Relaxed structures: MgInVCl6

Films of MgInVCl6 with (11-20) faces were cut to different thicknesses. Each has the bulk's composition, and bare surfaces. The in-plane lattice was held at the bulk's, and all atoms relaxed.

MgInVCl6 (P312), spin-polarized, relaxed in r2SCAN+rVV10:
{"group": "P312", "cell": {"a": 6.36, "c": 6.109}, "sites": [["Cl", "6l", 0.3402, 0.0371, 0.7707], ["In", "1d", "1/3", "2/3", 0.5], ["Mg", "1a", 0, 0, 0], ["V", "1e", "2/3", "1/3", 0]]}

The (11-20) surface of MgInVCl6 (P312), 6.3 Å film, spin-polarized, relaxed in r2SCAN:
18
Lattice="6.5262 0 0 0 11.0644 0 0 0 18.6404" pbc="T T F"
Cl 5.178 10.481 6.389
Cl 4.979 4.026 6.462
Cl 0.889 7.421 7.714
Cl 4.224 7.483 7.662
In 3.837 1.94 7.937
Mg 5.77 5.612 7.946
V 5.9 9.136 7.989
Cl 1.292 10.612 8.439
Cl 1.389 4.143 8.575
Cl 5.138 9.676 10.065
Cl 5.234 5.08 10.202
Mg 0.756 0.08 10.694
V 0.626 3.604 10.652
In 2.689 7.472 10.703
Cl 5.637 1.889 10.927
Cl 2.302 1.95 10.979
Cl 1.547 9.559 12.179
Cl 1.348 4.949 12.252

The (11-20) surface of MgInVCl6 (P312), 6.3 Å film, spin-polarized, relaxed in PBEsol:
18
Lattice="6.7015 0 0 0 10.9386 0 0 0 18.6404" pbc="T T F"
Cl 5.241 10.428 6.544
Cl 5.026 3.926 6.585
Cl 4.407 7.43 7.692
Cl 0.896 7.343 7.757
Mg 5.925 5.538 7.982
V 6.092 9.05 8.033
In 3.88 1.866 8.075
Cl 1.269 10.524 8.383
Cl 1.336 4.058 8.537
Cl 5.365 9.527 10.103
Cl 5.433 5.055 10.257
V 0.61 3.58 10.607
In 2.822 7.336 10.565
Mg 0.777 0.068 10.658
Cl 5.806 1.874 10.884
Cl 2.294 1.961 10.949
Cl 1.461 4.959 12.096
Cl 1.676 9.395 12.055

The (11-20) surface of MgInVCl6 (P312), 9.5 Å film, spin-polarized, relaxed in r2SCAN:
27
Lattice="6.5262 0 0 0 11.0644 0 0 0 21.798" pbc="T T F"
Cl 6.051 3.879 6.174
Cl 0.056 10.607 6.177
Cl 5.397 7.451 6.745
In 4.466 1.779 6.941
Mg 0.044 5.549 7.736
V 0.205 9.108 7.818
Cl 1.758 7.396 8.086
Cl 1.522 4.033 9.114
Cl 1.619 10.619 9.131
Cl 5.154 9.517 9.399
Cl 5.173 5.394 9.694
Cl 5.264 1.994 9.877
Mg 0 0.069 10.899
V 0 3.754 10.899
In 3.263 7.492 10.899
Cl 1.262 1.994 11.921
Cl 1.353 5.394 12.104
Cl 1.372 9.517 12.399
Cl 5.004 4.033 12.684
Cl 4.907 10.619 12.667
Cl 4.768 7.396 13.712
V 6.321 9.108 13.98
Mg 6.482 5.549 14.062
In 2.06 1.779 14.857
Cl 1.129 7.451 15.053
Cl 0.476 3.879 15.624
Cl 6.471 10.607 15.62

The (11-20) surface of MgInVCl6 (P312), 9.5 Å film, spin-polarized, relaxed in PBEsol:
27
Lattice="6.7015 0 0 0 10.9386 0 0 0 21.798" pbc="T T F"
Cl 5.952 3.88 6.212
Cl 0.089 10.426 6.228
Cl 5.549 7.404 6.831
In 4.695 1.646 7.091
Mg 6.641 5.459 7.808
V 0.21 8.997 7.893
Cl 1.697 7.281 8.188
Cl 1.416 3.902 9.024
Cl 1.621 10.447 9.157
Cl 5.302 9.473 9.385
Cl 5.317 5.417 9.825
Cl 5.391 2.01 9.945
Mg 0 0.124 10.899
V 0 3.768 10.899
In 3.351 7.504 10.899
Cl 1.311 2.01 11.853
Cl 1.385 5.417 11.973
Cl 1.4 9.473 12.413
Cl 5.08 10.447 12.641
Cl 5.286 3.902 12.774
Cl 5.004 7.281 13.61
V 6.492 8.997 13.905
Mg 0.06 5.459 13.99
In 2.007 1.646 14.707
Cl 1.152 7.404 14.967
Cl 0.749 3.88 15.586
Cl 6.612 10.426 15.57

The (11-20) surface of MgInVCl6 (P312), 9.5 Å film, spin-polarized, relaxed in r2SCAN+rVV10:
27
Lattice="6.1094 0 0 0 11.016 0 0 0 21.798" pbc="T T F"
Cl 5.643 3.812 6.229
Cl 0.073 10.644 6.215
Cl 5.109 7.43 6.676
In 3.93 1.788 7.011
Mg 0.117 5.518 7.715
V 0.292 9.088 7.791
Cl 1.83 7.363 8.068
Cl 1.557 3.982 9.134
Cl 1.657 10.617 9.143
Cl 4.852 9.406 9.406
Cl 4.826 5.382 9.67
Cl 4.846 1.968 9.874
Mg 0 0.062 10.899
V 0 3.722 10.899
In 3.055 7.458 10.899
Cl 1.263 1.968 11.924
Cl 1.283 5.382 12.128
Cl 1.257 9.406 12.392
Cl 4.553 3.982 12.664
Cl 4.452 10.617 12.655
Cl 4.279 7.363 13.73
V 5.818 9.088 14.007
Mg 5.993 5.518 14.083
In 2.179 1.788 14.787
Cl 1.001 7.43 15.122
Cl 0.467 3.812 15.569
Cl 6.037 10.644 15.583

The (11-20) surface of MgInVCl6 (P312), 12.6 Å film, spin-polarized, relaxed in r2SCAN:
36
Lattice="6.5262 0 0 0 11.0644 0 0 0 24.9555" pbc="T T F"
Cl 6.247 10.599 6.178
Cl 6.119 3.838 6.263
Cl 5.184 7.402 6.889
In 4.347 1.875 7.037
Mg 0.05 5.574 7.751
Cl 1.712 7.437 7.756
V 0.084 9.091 7.775
Cl 1.674 10.567 8.919
Cl 1.747 4.199 9.13
Cl 5.241 9.467 9.55
Cl 5.526 1.997 9.816
Cl 5.372 5.404 9.83
In 3.087 7.333 10.685
Mg 0.248 0.024 10.822
V 0.258 3.733 10.889
Cl 1.567 1.92 11.771
Cl 1.447 5.323 12.279
Cl 1.318 9.329 12.258
Cl 5.208 3.797 12.697
Cl 5.079 10.855 12.676
Cl 4.959 7.452 13.184
Mg 6.278 5.556 14.133
V 6.269 9.266 14.067
In 3.439 1.801 14.27
Cl 1 7.529 15.139
Cl 1.154 10.936 15.125
Cl 1.285 3.935 15.405
Cl 4.78 9.731 15.825
Cl 4.853 5.035 16.037
Mg 6.476 0.042 17.205
Cl 4.814 1.905 17.2
V 6.442 3.559 17.18
In 2.179 7.407 17.919
Cl 1.342 1.869 18.067
Cl 0.407 9.37 18.693
Cl 0.279 5.067 18.777

The (11-20) surface of MgInVCl6 (P312), 12.6 Å film, spin-polarized, relaxed in PBEsol:
36
Lattice="6.7015 0 0 0 10.9386 0 0 0 24.9555" pbc="T T F"
Cl 6.386 10.399 6.249
Cl 6.194 3.835 6.303
Cl 5.36 7.333 7.043
In 4.584 1.829 7.179
Mg 0.039 5.482 7.871
Cl 1.691 7.37 7.904
V 0.083 8.997 7.887
Cl 1.641 10.46 8.929
Cl 1.706 4.119 9.138
Cl 5.392 9.387 9.598
Cl 5.704 1.98 9.872
Cl 5.51 5.328 9.936
In 3.224 7.233 10.748
Mg 0.252 0.053 10.871
V 0.251 3.712 10.944
Cl 1.603 1.931 11.772
Cl 1.429 5.321 12.237
Cl 1.276 9.146 12.18
Cl 5.272 10.79 12.719
Cl 5.426 3.677 12.775
Cl 5.099 7.4 13.183
V 6.45 9.182 14.011
Mg 6.449 5.522 14.085
In 3.478 1.764 14.207
Cl 1.192 10.797 15.02
Cl 0.997 7.45 15.083
Cl 1.31 3.918 15.358
Cl 4.995 9.589 15.818
Cl 5.06 4.99 16.026
Mg 6.662 0.012 17.085
Cl 5.011 1.901 17.052
V 6.618 3.528 17.069
In 2.117 7.299 17.776
Cl 1.342 1.864 17.913
Cl 0.315 4.93 18.706
Cl 0.508 9.305 18.653

The (11-20) surface of MgInVCl6 (P312), 12.6 Å film, spin-polarized, relaxed in r2SCAN+rVV10:
36
Lattice="6.1094 0 0 0 11.016 0 0 0 24.9555" pbc="T T F"
Cl 5.851 10.655 6.245
Cl 5.797 3.751 6.343
Cl 4.996 7.358 6.713
In 3.824 1.93 7.1
Mg 0.201 5.549 7.718
Cl 1.848 7.43 7.729
V 0.195 9.055 7.723
Cl 1.736 10.55 8.935
Cl 1.854 4.162 9.167
Cl 4.979 9.266 9.549
Cl 5.136 1.994 9.785
Cl 5.152 5.506 9.829
In 2.795 7.277 10.704
Mg 0.248 0.005 10.796
V 0.298 3.716 10.892
Cl 1.545 1.883 11.782
Cl 1.329 9.333 12.334
Cl 1.488 5.234 12.37
Cl 4.781 3.825 12.622
Cl 4.621 10.742 12.585
Cl 4.564 7.391 13.174
V 5.811 9.224 14.063
Mg 5.862 5.513 14.159
In 3.315 1.769 14.252
Cl 0.957 11.014 15.126
Cl 0.973 7.502 15.171
Cl 1.13 3.758 15.407
Cl 4.255 9.67 15.788
Cl 4.373 5.042 16.021
Mg 5.909 0.041 17.238
Cl 4.261 1.922 17.227
V 5.914 3.547 17.233
In 2.286 7.438 17.855
Cl 1.114 1.85 18.243
Cl 0.313 9.259 18.613
Cl 0.259 5.147 18.711
